Relaxed structures: WMoS2Se2

In WMoS2Se2, one Se atom in 8 (next to 3 Mo) was replaced by As or Sb. All runs used one cell of 24 atoms, in which the atoms and the lattice relaxed.

As substituting for Se (next to 3 Mo) in WMoS2Se2 (P3m1), 1 in 8, relaxed in r2SCAN+D3(BJ) (VASP):
{"group": "P3m1", "cell": {"a": 6.489, "c": 12.486}, "sites": [["As", "1a", 0, 0, 0.881], ["Mo", "1c", "2/3", "1/3", 0.7461], ["Mo", "3d", 0.1661, 0.3323, 0.7447], ["S", "1a", 0, 0, 0.6245], ["S", "1c", "2/3", "1/3", 0.1237], ["S", "3d", 0.1661, 0.3322, 0.1236], ["S", "3d", 0.5014, 0.0029, 0.6251], ["Se", "1c", "2/3", "1/3", 0.3809], ["Se", "3d", 0.0007, 0.5004, 0.88], ["Se", "3d", 0.1668, 0.3337, 0.3811], ["W", "1a", 0, 0, 0.2455], ["W", "3d", 0.0002, 0.5001, 0.245]]}

As substituting for Se (next to 3 Mo) in WMoS2Se2 (P3m1), 1 in 8, relaxed in rev-vdW-DF2 (VASP):
{"group": "P3m1", "cell": {"a": 6.491, "c": 12.483}, "sites": [["As", "1a", 0, 0, 0.8831], ["Mo", "1c", "2/3", "1/3", 0.746], ["Mo", "3d", 0.1663, 0.3326, 0.7446], ["S", "1a", 0, 0, 0.6235], ["S", "1c", "2/3", "1/3", 0.1221], ["S", "3d", 0.166, 0.332, 0.122], ["S", "3d", 0.5014, 0.0028, 0.6238], ["Se", "1c", "2/3", "1/3", 0.3824], ["Se", "3d", 0.0007, 0.5004, 0.8815], ["Se", "3d", 0.1669, 0.3337, 0.3828], ["W", "1a", 0, 0, 0.2452], ["W", "3d", 0.0002, 0.5001, 0.2446]]}

Sb substituting for Se (next to 3 Mo) in WMoS2Se2 (P3m1), 1 in 8, spin-polarized, relaxed in r2SCAN+D3(BJ) (VASP):
{"group": "P3m1", "cell": {"a": 6.478, "c": 12.783}, "sites": [["Mo", "1c", "2/3", "1/3", 0.7407], ["Mo", "3d", 0.1656, 0.3313, 0.739], ["S", "1a", 0, 0, 0.6218], ["S", "1c", "2/3", "1/3", 0.1291], ["S", "3d", 0.167, 0.3341, 0.1296], ["S", "3d", 0.5004, 0.0009, 0.6217], ["Sb", "1a", 0, 0, 0.8992], ["Se", "1c", "2/3", "1/3", 0.3816], ["Se", "3d", 0.1666, 0.3331, 0.3815], ["Se", "3d", 0.5003, 0.0005, 0.8725], ["W", "1a", 0, 0, 0.2484], ["W", "3d", 0.5001, 0.0003, 0.2487]]}

Sb substituting for Se (next to 3 Mo) in WMoS2Se2 (P3m1), 1 in 8, spin-polarized, relaxed in rev-vdW-DF2 (VASP):
{"group": "P3m1", "cell": {"a": 6.479, "c": 12.779}, "sites": [["Mo", "1c", "2/3", "1/3", 0.7406], ["Mo", "3d", 0.1658, 0.3317, 0.7389], ["S", "1a", 0, 0, 0.6206], ["S", "1c", "2/3", "1/3", 0.1275], ["S", "3d", 0.167, 0.3341, 0.128], ["S", "3d", 0.5004, 0.0007, 0.6204], ["Sb", "1a", 0, 0, 0.901], ["Se", "1c", "2/3", "1/3", 0.3832], ["Se", "3d", 0.1666, 0.3331, 0.3831], ["Se", "3d", 0.5003, 0.0005, 0.8741], ["W", "1a", 0, 0, 0.2481], ["W", "3d", 0.5002, 0.0003, 0.2484]]}
